Relaxed structures: CaMnSnO4

A uniaxial stress strained CaMnSnO4 along [100]. Positive strain is tensile. Indices refer to the conventional cell of the ordered crystal (Imma). The atoms and the rest of the lattice relaxed, so that the only stress is the imposed one.

CaMnSnO4 (Imma), +1% uniaxial strain along [100], spin-polarized, relaxed in PBE (VASP):
{"group": "Imma", "cell": {"a": 6.505, "b": 6.523, "c": 9.323}, "sites": [["Ca", "4e", 0, 0.25, 0.862], ["Mn", "4c", 0.25, 0.25, 0.25], ["O", "8h", 0, 0.0276, 0.278], ["O", "8i", 0.2163, 0.25, 0.4968], ["Sn", "4b", 0, 0, 0.5]]}

CaMnSnO4 (Imma), +2% uniaxial strain along [100], spin-polarized, relaxed in PBE (VASP):
{"group": "Imma", "cell": {"a": 6.515, "b": 6.588, "c": 9.243}, "sites": [["Ca", "4e", 0, 0.25, 0.8615], ["Mn", "4c", 0.25, 0.25, 0.25], ["O", "8h", 0, 0.029, 0.2765], ["O", "8i", 0.215, 0.25, 0.4979], ["Sn", "4b", 0, 0, 0.5]]}

CaMnSnO4 (Imma), +3% uniaxial strain along [100], spin-polarized, relaxed in PBE (VASP):
{"group": "Imma", "cell": {"a": 6.527, "b": 6.653, "c": 9.16}, "sites": [["Ca", "4e", 0, 0.25, 0.861], ["Mn", "4c", 0.25, 0.25, 0.25], ["O", "8h", 0, 0.0303, 0.2751], ["O", "8i", 0.2138, 0.25, 0.4991], ["Sn", "4b", 0, 0, 0.5]]}

CaMnSnO4 (Imma), +3% uniaxial strain along [100], other dimensions held, spin-polarized, relaxed in PBE (VASP):
{"group": "Imma", "cell": {"a": 6.494, "b": 6.653, "c": 9.401}, "sites": [["Ca", "4e", 0, 0.25, 0.641], ["Mn", "4c", 0.25, 0.25, 0.25], ["O", "8h", 0, 0.0285, 0.2209], ["O", "8i", 0.2159, 0.25, 0.0021], ["Sn", "4a", 0, 0, 0]]}
